CsKGe2P2 (P3m1)

This crystal was modelled from CsKPb2As2 (P3m1) by replacing Pb by Ge, then replacing As by P.

How was it computed?
Structure relaxed by r2SCAN in the program VASP. Also run on that structure: the hybrid HSE06 (PySCF). Relaxed separately: PBEsol (GPAW) and the machine-learned potential PET-OMat-S.

Computing times, on virtual CPUs of a shared Intel Xeon server
Method | k-points | One run
r2SCAN (VASP) | 7×7×2 | not given
PBEsol (GPAW) | 7×7×2 | 35 s on 2 CPUs
LAK (VASP) | 7×7×2 | not given
SCAN0 (VASP) | 4×4×1 | not given
HSE06 (PySCF) | 4×4×1 | not given
HSE06+BSE (VASP) | 10×10×3 | not given
PET-OMat-S | n/a | under 1 s on 1 CPU
One run is the wall time to compute the 6-atom cell from scratch, at fixed geometry with those k-points, plus any analysis of its bands, orbitals and charges, which differs between methods. The time of a method with +BSE in its name includes its semilocal bands and screening, but not the run whose gap it borrows.

The formation energy's elemental references include orthorhombic P. Optical values are for the mean permittivity over polarisations, from direct transitions, broadened by 0.1 eV or more, and lack excitons, local fields and phonons. They have a k-mesh of their own (12×12×4), which can leave them a few per cent off. For HSE06 they come from the transitions of r2SCAN, all moved by the difference between the direct gaps, which can jump by a few tenths of an eV where that gap changes its k-point or its bands. The onset of absorption is not the band gap. In tests on known crystals, it was typically 23% too low in PBEsol and 8% too low in r2SCAN, but 9% too high with the hybrid HSE06. In tests on transparent crystals, the index at 589 nm was typically 11% too high in PBEsol and 6% too high in r2SCAN, and 3 or 4% off with the hybrid HSE06. In tests on known crystals, the index and extinction at 193 nm were typically 0.1 off, and at times 0.6. A method whose gap is too narrow can find absorption in a crystal that is really transparent at that wavelength.

Where are the atoms?
The crystal is trigonal, P3m1 (No. 156), with a = 3.804 Å, c = 12.937 Å. Its sites are K 1b (1/3, 2/3, 0.4871); P 1a (0, 0, 0.6699), 1b (1/3, 2/3, 0.1959); Cs 1a (0, 0, 0.9874); Ge 1c (2/3, 1/3, 0.2820), 1c (2/3, 1/3, 0.7563).

What does the calculation predict?
Property | r2SCAN | HSE06 | PBEsol | PET-OMat-S
Band gap (eV) | 0.68 | 1.07 | 0.39 | n/a
Formation energy (eV/atom) | −0.330 | n/a | −0.284 | −0.265
Volume per atom (Å³) | 27.02 | n/a | 26.35 | 27.83
Onset of strong absorption (10 per μm), in eV | 2.07 | 2.25 | 1.77 | n/a
Reflectance at 589 nm (%) | 32.1 | 31.0 | 36.3 | n/a
Refractive index at 589 nm | 3.54 | 3.48 | 3.85 | n/a
Extinction coefficient at 193 nm | 1.82 | 1.98 | 2.14 | n/a
Bulk modulus (GPa) | n/a | n/a | 38 | 32

In r2SCAN the gap is indirect. SCAN0 typically makes a semiconductor's gap 0.7 eV too wide. The hybrid SCAN0 in the program VASP disagrees on the band gap, giving 1.78 eV.

What is known of its stability?
At 0 K, PBEsol finds no imaginary vibration at the zone centre.